Relaxed structures: SrMnGe

In SrMnGe, every Mn atom was replaced by Ti, Cr, Fe or Re. Each began in the structure of SrMnGe, and the atoms and the lattice relaxed within its symmetry.

SrReGe (P4/nmm), unstable to distortion according to a learned potential, relaxed in GAM (VASP):
{"group": "P4/nmm", "origin": 2, "cell": {"a": 3.978, "c": 9.392}, "sites": [["Ge", "2c", 0.25, 0.25, 0.1746], ["Re", "2a", 0.25, 0.75, 0], ["Sr", "2c", 0.25, 0.25, 0.6811]]}

SrReGe (P4/nmm), unstable to distortion according to a learned potential, relaxed in r2SCAN (GPAW):
{"group": "P4/nmm", "origin": 2, "cell": {"a": 3.901, "c": 10.115}, "sites": [["Ge", "2c", 0.25, 0.25, 0.1644], ["Re", "2a", 0.25, 0.75, 0], ["Sr", "2c", 0.25, 0.25, 0.6891]]}

SrTiGe (P4/nmm), held on the lattice of SrMnGe, spin-polarized, relaxed in PBEsol (our DFT code):
{"group": "P4/nmm", "origin": 2, "cell": {"a": 3.973, "c": 9.016}, "sites": [["Ge", "2c", 0.25, 0.25, 0.1901], ["Sr", "2c", 0.25, 0.25, 0.6689], ["Ti", "2a", 0.25, 0.75, 0]]}
